Relaxed structures: TaMo2W3Al2

In TaMo2W3Al2, every Mo atom was replaced by Ti or Nb. Each began in the structure of TaMo2W3Al2, and the atoms and the lattice relaxed within its symmetry.

TaMo2W3Al2 (C2), relaxed in optB88-vdW (SIESTA):
{"group": "C2", "cell": {"a": 7.099, "b": 7.101, "c": 5.052, "beta": 90.04}, "sites": [["Al", "4c", 0.2489, 0.5, 0.7514], ["Mo", "4c", 0.1256, 0.3746, 0.2493], ["Ta", "2b", 0, 0.7508, 0.5], ["W", "2a", 0, 0.7512, 0], ["W", "4c", 0.1243, 0.1244, 0.7503]]}

TaTi2W3Al2 (C2), relaxed in optB88-vdW (SIESTA):
{"group": "C2", "cell": {"a": 7.09, "b": 7.16, "c": 5.117, "beta": 90.66}, "sites": [["Al", "4c", 0.2489, 0.5009, 0.7539], ["Ta", "2b", 0, 0.761, 0.5], ["Ti", "4c", 0.1306, 0.3691, 0.2408], ["W", "2a", 0, 0.7509, 0], ["W", "4c", 0.1268, 0.1241, 0.7443]]}

TaNb2W3Al2 (C2), relaxed in optB88-vdW (SIESTA):
{"group": "C2", "cell": {"a": 7.198, "b": 7.217, "c": 5.12, "beta": 90.23}, "sites": [["Al", "4c", 0.2494, 0.0002, 0.2485], ["Nb", "4c", 0.1265, 0.3736, 0.2472], ["Ta", "2b", 0, 0.7541, 0.5], ["W", "2a", 0, 0.7503, 0], ["W", "4c", 0.1247, 0.124, 0.7495]]}

TaNb2W3Al2 (C2), held on the lattice of TaMo2W3Al2, relaxed in r2SCAN (VASP):
{"group": "C2", "cell": {"a": 7.057, "b": 7.058, "c": 5.016, "beta": 90.04}, "sites": [["Al", "4c", 0.2494, 0.0002, 0.2486], ["Nb", "4c", 0.1262, 0.3738, 0.2476], ["Ta", "2b", 0, 0.7537, 0.5], ["W", "2a", 0, 0.7503, 0], ["W", "4c", 0.1246, 0.124, 0.7507]]}

TaNb2W3Al2 (C2), held on the lattice of TaMo2W3Al2, relaxed in PBEsol (VASP):
{"group": "C2", "cell": {"a": 7.023, "b": 7.025, "c": 4.994, "beta": 90.03}, "sites": [["Al", "4c", 0.2497, 0.0001, 0.2485], ["Nb", "4c", 0.1262, 0.3738, 0.2478], ["Ta", "2b", 0, 0.7531, 0.5], ["W", "2a", 0, 0.751, 0], ["W", "4c", 0.1245, 0.124, 0.7507]]}

TaNb2W3Al2 (C2), held on the lattice of TaMo2W3Al2, relaxed in optB88-vdW (SIESTA):
{"group": "C2", "cell": {"a": 7.1, "b": 7.102, "c": 5.052, "beta": 90.04}, "sites": [["Al", "4c", 0.2496, 0.0002, 0.2487], ["Nb", "4c", 0.1262, 0.3739, 0.2478], ["Ta", "2b", 0, 0.7531, 0.5], ["W", "2a", 0, 0.7507, 0], ["W", "4c", 0.1247, 0.1241, 0.7501]]}
